Relaxed structures: Cu2CdPbO4

In Cu2CdPbO4, every O atom was replaced by S or Se. Each began in the structure of Cu2CdPbO4, and the atoms and the lattice relaxed within its symmetry.

Cu2CdPbO4 (P4mm), unstable to distortion according to a learned potential, relaxed in rev-vdW-DF2 (VASP):
{"group": "P4mm", "cell": {"a": 3.901, "c": 7.698}, "sites": [["Cd", "1a", 0, 0, 0.0879], ["Cu", "1a", 0, 0, 0.5998], ["Cu", "1b", 0.5, 0.5, 0.911], ["O", "2c", 0, 0.5, 0.5513], ["O", "2c", 0, 0.5, 0.9554], ["Pb", "1b", 0.5, 0.5, 0.3879]]}
